Ca2Au3Si (Pmm2)

Ca2Au3Si was built from Sr2Au3Si (Pmm2) by replacing Sr by Ca.

Structure relaxed by r2SCAN in our DFT code. Relaxed separately: the hybrid HSE06 (our DFT code).

Computing times, on virtual CPUs of a shared AMD EPYC server
Method | k-points | One run
r2SCAN (our DFT code) | 9×8×5 | 85 s on 1 CPU
LAK (VASP) | 9×8×5 | not given
rMS-RPBEl (VASP) | 9×8×5 | not given
HSE06 (our DFT code) | 7×7×4 | 2.8 min on 4 CPUs
One run is the wall time to compute the 6-atom cell from scratch, at fixed geometry with those k-points, plus any analysis of its bands, orbitals and charges, which differs between methods.

A machine-learned potential finds that this structure, once disturbed, distorts and gains at least 45 meV per atom. The plasma energy is the unscreened one, from the bands' slopes on the Fermi surface, which was sampled on a fine grid of its own, and not on the k-mesh. It is not the plasmon's energy, which is shifted by transitions between bands. Among metals that have been measured, Drude fits to optical data mostly come within 10% of such values for simple and noble metals. They are up to about 40% lower for transition metals and their compounds, and lower still for strongly correlated ones. The mean over directions is a root mean square. Spin-orbit coupling can matter with Au: in tests on metals with 5d elements, it lowered the plasma energy by 5% typically and 17% at most. The product ρλ of resistivity and mean free path follows from the Fermi surface alone, which was sampled on a fine grid of its own, and not on the k-mesh. It assumes one mean free path λ for all electrons, and gives neither ρ nor λ by itself. The smaller it is, the less resistivity a thin film's or wire's surfaces add. As a guide to real films it is rough: among metals that have been measured, fits to resistivity against thickness match it for some, and are larger for most, at times tenfold. The mean over directions is a harmonic one. Spin-orbit coupling can matter with Au: in tests on W and Pt, it raised ρλ by 10 to 25%. HSE06 tends to make a metal's bands too wide and its moments too large, so a GGA is often nearer to measurement.

{"space_group": "Pmm2 (No. 25)", "abc_angstrom": [3.708, 4.502, 7.833], "angles": [90, 90, 90], "sites": [["Si", "1d", 0.5, 0.5, 0.8128], ["Ca", "1a", 0, 0, 0.0032], ["Ca", "1b", 0, 0.5, 0.4833], ["Au", "1c", 0.5, 0, 0.3336], ["Au", "1c", 0.5, 0, 0.6893], ["Au", "1d", 0.5, 0.5, 0.1282]]}

Method | Formation energy (eV/atom) | Volume per atom (Å³) | Drude plasma energy (mean over directions), in eV | Resistivity times mean free path, ρλ (mean over directions), in 10⁻¹⁶ Ω m²
r2SCAN | −0.734 | 21.79 | 5.12 | 15.1
HSE06 | −0.640 | 22.01 | n/a | n/a

It has no band gap in r2SCAN. It has none in HSE06 either.

At 0 K, PBEsol in our DFT code finds no imaginary vibration at the zone centre, though the machine-learned potential PET-OMAD-S finds it unstable, with imaginary vibration in a supercell of 24 atoms (down to 189i cm⁻¹).